Tetragonal MgHgS2 from first principles

MgHgS2 was modelled from MgPbS2 (P4/mmm; itself made from PbS by substitution) by replacing Pb by Hg.

We optimised the atoms and lattice with plane-wave PBEsol in VASP, keeping the symmetry. For comparison we relaxed it with the machine-learned potential PET-OMat-S.

Computing times, on virtual CPUs of a shared server
Method | k-points | One run
PBEsol (VASP) | 10×10×7 | 84 s on 1 CPU
r2SCAN (VASP) | 10×10×7 | 7 min on 1 CPU
HSEsol (VASP) | 6×6×4 | 13 min on 6 CPUs
PET-OMat-S | n/a | under 1 s on 1 CPU
One run is the wall time to compute the 4-atom cell from scratch, at fixed geometry with those k-points, plus any analysis of its bands, orbitals and charges, which differs between methods.

The density of states is a broadened average over interpolated bands, and can be 20% or more from the value at the Fermi level itself. The formation energy's elemental references include the S8 molecule. The Fermi velocity is from interpolated bands, which at times puts it 10 to 20% too low.

The crystal is tetragonal (P4/mmm). Its primitive cell in JSON:
{"lattice_angstrom": [[3.7866, 0.0, 0.0], [0.0, 3.7866, 0.0], [0.0, 0.0, 5.3585]], "species": ["Mg", "S", "S", "Hg"], "fractional": [[0.5, 0.5, 0.5], [0.0, 0.0, 0.5], [0.5, 0.5, 0.0], [0.0, 0.0, 0.0]]}

Property | PBEsol | PET-OMat-S
Formation energy (eV/atom) | −0.727 | −0.645
Volume per atom (Å³) | 19.21 | 20.01
Bulk modulus (GPa) | n/a | 69
Density of states at E_F (states/eV per atom) | 0.22 | n/a
Mean Fermi velocity (10⁵ m/s) | 5.7 | n/a

It has no band gap in PBEsol, and the states at the Fermi level are mainly S p and Hg d.

At 0 K, PET-OMat-S finds it unstable, with imaginary vibration in a supercell of 32 atoms (down to 92i cm⁻¹).